Crystal record: Sb2ZrO5 (Cmc21)

This crystal was modelled from Bi2TiO5 (Cmc21) by replacing Ti by Zr, then replacing Bi by Sb.

Method
The DFT code relaxed the cell in r2SCAN, with the DFT code's soft PAW datasets, plane waves to 500 eV, Gaussian smearing of 0.02 eV. That geometry also served for the hybrid HSE06. A copy was also relaxed with PBEsol.

Computing times, on virtual CPUs of a shared AMD EPYC server
Method | k-points | One run
r2SCAN | 5×5×5 | 97 s on 1 CPU
PBEsol | 5×5×5 | 52 s on 1 CPU
r2SCAN+D3(BJ) | 5×5×5 | 74 s on 1 CPU
HSE06 | 3×3×3 | 40 s on 2 CPUs
LC-ωPBE | 3×3×3 | 78 s on 2 CPUs
One run is the wall time to compute the 16-atom cell from scratch, at fixed geometry with those k-points, plus any analysis of its bands, orbitals and charges, which differs between methods.

An atom moved by 0.9 Å as the cell relaxed, so its bonds may not be those that it was built with. A machine-learned potential finds that this structure, once disturbed, distorts and gains at least 9 meV per atom. Spin-orbit coupling is left out of the properties listed below, though the crystal holds Sb.

Properties
Property | r2SCAN | HSE06 | PBEsol
Band gap (eV) | 2.71 | 3.65 | 2.35
Formation energy (eV/atom) | −2.187 | n/a | −2.074
Volume per atom (Å³) | 15.33 | n/a | 14.42
Mean static permittivity | 16.0 | n/a | 22.3

In r2SCAN the valence edge is mainly O p. LC-ωPBE typically makes a semiconductor's gap 4.5 eV too wide. The hybrid LC-ωPBE in a DFT program disagrees on the band gap, giving 8.74 eV.

Stability
At 0 K, r2SCAN finds no imaginary vibration at the zone centre.

Structure
The crystal is orthorhombic (Cmc21). Its primitive cell in POSCAR format:
Sb2ZrO5
1.0
9.1309 -2.5105 0
9.1309 2.5105 0
0 0 5.3501
O Zr Sb
10 2 4
Direct
0.5097 0.4903 0.1685
0.4903 0.5097 0.6685
0.0728 0.0777 0.647
0.9272 0.9223 0.147
0.9223 0.9272 0.647
0.0777 0.0728 0.147
0.3155 0.097 0.3296
0.6845 0.903 0.8296
0.903 0.6845 0.3296
0.097 0.3155 0.8296
0.2101 0.7899 0.4091
0.7899 0.2101 0.9091
0.3656 0.9569 0.998
0.6344 0.0431 0.498
0.0431 0.6344 0.998
0.9569 0.3656 0.498